Crystal record: La2SeF2Cl2 (R-3m)

The starting structure is a calculated one, made by putting other elements into a structure from the Materials Project or the Crystallography Open Database and relaxing it with the learned potential PET-OMat.

The geometry is from r2SCAN+D3(BJ) (our DFT code, 500 eV cutoff) under symmetry constraints. Single-point runs followed with the hybrid DD-r2SCANH+SOC (our DFT code). Values from the hybrid HSE06+D3(BJ) (our DFT code) and rVV10 (our DFT code) follow a separate relaxation.

Computing times, on virtual CPUs of a shared AMD EPYC server
Method | k-points | One run
r2SCAN+D3(BJ) (our DFT code) | 6×6×6 | 28 s on 1 CPU
r2SCAN+D3(BJ) (VASP) | 6×6×6 | not given
rVV10 (our DFT code) | 6×6×6 | 22 s on 1 CPU
r2SCAN+D4 (VASP) | 6×6×6 | not given
DD-r2SCANH+SOC (our DFT code) | 4×4×4 | 3.5 min on 6 CPUs
HSE06+D3(BJ) (our DFT code) | 4×4×4 | 58 s on 1 CPU
One run is the wall time to compute the 7-atom cell from scratch, at fixed geometry with those k-points, plus any analysis of its bands, orbitals and charges, which differs between methods. One run of DD-r2SCANH+SOC (our DFT code) leaves out the run for its permittivity. Semilocal runs correct the energies, forces and stresses of HSE06+D3(BJ) (our DFT code) for a coarse k-mesh, and a single run's time leaves them out.

HSE06+D3(BJ) (our DFT code): In tests on layered crystals, this functional made a layer's own lattice about 1% too small, and put the layers about 3% too close. DD-r2SCANH is a dielectric-dependent global hybrid on r2SCAN, whose share of exact exchange is 1/ε∞. By the cell's electronic permittivity in r2SCAN, 1/ε∞ is 25.1%. The HSE06+D3(BJ) k-mesh is coarse, which can put its gap about 0.05 eV off.

The crystal is trigonal (R-3m). Its primitive cell in extended XYZ format, in Å:
7
Lattice="0 0 -4.1935 -3.6317 0 -2.0967 1.2106 10.3851 2.0967" pbc="T T T"
F -1.211 2.089 -2.097
F -1.211 8.296 -2.097
Cl 0 3.807 0
Cl -2.421 6.578 -4.193
Se 0 0 0
La 0 8.312 0
La -2.421 2.074 -4.193

At 0 K, r2SCAN+D3(BJ) finds no imaginary vibration at the zone centre.

Property | r2SCAN+D3(BJ) | HSE06+D3(BJ) | rVV10 | DD-r2SCANH+SOC
Band gap (eV) | 3.05 | 3.66 | 2.48 | 4.53
Formation energy (eV/atom) | −3.384 | −3.285 | −3.165 | n/a
Volume per atom (Å³) | 22.59 | 21.74 | 22.87 | n/a
Bulk modulus (GPa) | n/a | 49 | 44 | n/a
Harmonic-mean electron mass (m_e) | 0.943 | 0.567 | 0.884 | n/a
Harmonic-mean hole mass (m_e) | 1.00 | 0.90 | 0.98 | n/a

In r2SCAN+D3(BJ) the gap is direct; the valence edge is mainly Se p; the conduction edge is mainly La d and La f.